Relaxed structures: Fe3CoPt2Ni2

One point defect at a time was put into Fe3CoPt2Ni2: Ni vacancy (next to 4 Co, 4 Fe and 4 Pt); Ni vacancy (next to 8 Fe and 4 Pt). The perfect cell has 32 atoms. Its lattice was held, and the atoms relaxed.

Fe3CoPt2Ni2 (Pmmm), spin-polarized, relaxed in r2SCAN:
{"group": "Pmmm", "cell": {"a": 3.676, "b": 3.709, "c": 7.329}, "sites": [["Co", "1e", 0, 0.5, 0], ["Fe", "1d", 0.5, 0, 0.5], ["Fe", "2t", 0.5, 0.5, 0.2415], ["Ni", "1b", 0.5, 0, 0], ["Ni", "1g", 0, 0.5, 0.5], ["Pt", "2q", 0, 0, 0.2472]]}

A neutral Ni vacancy (next to 4 Co, 4 Fe and 4 Pt) in Fe3CoPt2Ni2 (Pmmm), 32-atom cell, spin-polarized, relaxed in r2SCAN:
{"group": "Fmmm", "cell": {"a": 7.419, "b": 14.658, "c": 14.703}, "sites": [["Co", "16n", 0.2483, 0, 0.3756], ["Fe", "8c", 0, 0.25, 0.25], ["Fe", "8h", 0, 0.2497, 0.5], ["Fe", "16k", 0.25, 0.121, 0.25], ["Fe", "16o", 0.2496, 0.1217, 0], ["Ni", "4a", 0, 0, 0], ["Ni", "8i", 0, 0, 0.2511], ["Ni", "16j", 0.25, 0.25, 0.1249], ["Pt", "16m", 0, 0.1221, 0.377], ["Pt", "16m", 0, 0.1233, 0.125]]}

A neutral Ni vacancy (next to 4 Co, 4 Fe and 4 Pt) in Fe3CoPt2Ni2 (Pmmm), 32-atom cell, spin-polarized, relaxed in PBEsol:
{"group": "Fmmm", "cell": {"a": 7.345, "b": 14.357, "c": 14.616}, "sites": [["Co", "16n", 0.2496, 0, 0.3743], ["Fe", "8c", 0, 0.25, 0.25], ["Fe", "8h", 0, 0.2496, 0], ["Fe", "16k", 0.25, 0.1233, 0.25], ["Fe", "16o", 0.2493, 0.1212, 0], ["Ni", "4b", 0, 0, 0.5], ["Ni", "8i", 0, 0, 0.2492], ["Ni", "16j", 0.25, 0.25, 0.1248], ["Pt", "16m", 0, 0.1219, 0.123], ["Pt", "16m", 0, 0.1243, 0.3752]]}

A neutral Ni vacancy (next to 8 Fe and 4 Pt) in Fe3CoPt2Ni2 (Pmmm), 32-atom cell, spin-polarized, relaxed in r2SCAN:
{"group": "Fmmm", "cell": {"a": 7.419, "b": 14.658, "c": 14.703}, "sites": [["Co", "8c", 0, 0.25, 0.25], ["Co", "8h", 0, 0.2498, 0.5], ["Fe", "16m", 0, 0.1288, 0.3744], ["Fe", "16m", 0, 0.131, 0.1247], ["Fe", "16n", 0.2499, 0, 0.1231], ["Ni", "4b", 0, 0, 0.5], ["Ni", "8i", 0, 0, 0.244], ["Ni", "16j", 0.25, 0.25, 0.1257], ["Pt", "16k", 0.25, 0.1257, 0.25], ["Pt", "16o", 0.2488, 0.1261, 0]]}

A neutral Ni vacancy (next to 8 Fe and 4 Pt) in Fe3CoPt2Ni2 (Pmmm), 32-atom cell, spin-polarized, relaxed in PBEsol:
{"group": "Fmmm", "cell": {"a": 7.345, "b": 14.357, "c": 14.616}, "sites": [["Co", "8c", 0, 0.25, 0.25], ["Co", "8h", 0, 0.2494, 0], ["Fe", "16m", 0, 0.1265, 0.125], ["Fe", "16m", 0, 0.1282, 0.3751], ["Fe", "16n", 0.2499, 0, 0.124], ["Ni", "4a", 0, 0, 0], ["Ni", "8i", 0, 0, 0.2526], ["Ni", "16j", 0.25, 0.25, 0.1252], ["Pt", "16k", 0.25, 0.1256, 0.25], ["Pt", "16o", 0.2467, 0.1247, 0.5]]}
